Relaxed structures: Pb5S2Se3

A uniaxial stress strained Pb5S2Se3 along [11-20]. Positive strain is tensile. Indices refer to the conventional cell of the ordered crystal (R-3m). On the cubic axes of the simpler crystal in which S and Se aren't told apart, [11-20] is of the type <110>. The atoms and the rest of the lattice relaxed, so that the only stress is the imposed one.

Pb5S2Se3 (R-3m), +0.5% uniaxial strain along [11-20], relaxed in PBE (VASP):
{"group": "C2/m", "cell": {"a": 7.502, "b": 4.358, "c": 17.856, "beta": 98.19}, "sites": [["Pb", "2d", 0, 0.5, 0.5], ["Pb", "4i", 0.1026, 0, 0.3089], ["Pb", "4i", 0.2009, 0.5, 0.1029], ["S", "4i", 0.1987, 0, 0.5958], ["Se", "2a", 0, 0, 0], ["Se", "4i", 0.0982, 0.5, 0.7943]]}

Pb5S2Se3 (R-3m), +1% uniaxial strain along [11-20], relaxed in PBE (VASP):
{"group": "C2/m", "cell": {"a": 7.493, "b": 4.379, "c": 17.828, "beta": 98.32}, "sites": [["Pb", "2d", 0, 0.5, 0.5], ["Pb", "4i", 0.1021, 0, 0.3089], ["Pb", "4i", 0.2007, 0.5, 0.1029], ["S", "4i", 0.1987, 0, 0.5957], ["Se", "2a", 0, 0, 0], ["Se", "4i", 0.0983, 0.5, 0.7943]]}

Pb5S2Se3 (R-3m), +1.5% uniaxial strain along [11-20], relaxed in PBE (VASP):
{"group": "C2/m", "cell": {"a": 7.485, "b": 4.401, "c": 17.8, "beta": 98.45}, "sites": [["Pb", "2d", 0, 0.5, 0.5], ["Pb", "4i", 0.1017, 0, 0.3089], ["Pb", "4i", 0.2006, 0.5, 0.1029], ["S", "4i", 0.1988, 0, 0.5957], ["Se", "2a", 0, 0, 0], ["Se", "4i", 0.0985, 0.5, 0.7943]]}

Pb5S2Se3 (R-3m), +1.5% uniaxial strain along [11-20], other dimensions held, relaxed in PBE (VASP):
{"group": "C2/m", "cell": {"a": 7.51, "b": 4.401, "c": 17.885, "beta": 98.05}, "sites": [["Pb", "2d", 0, 0.5, 0.5], ["Pb", "4i", 0.1017, 0, 0.3088], ["Pb", "4i", 0.2006, 0.5, 0.1029], ["S", "4i", 0.1988, 0, 0.5958], ["Se", "2a", 0, 0, 0], ["Se", "4i", 0.0985, 0.5, 0.7943]]}
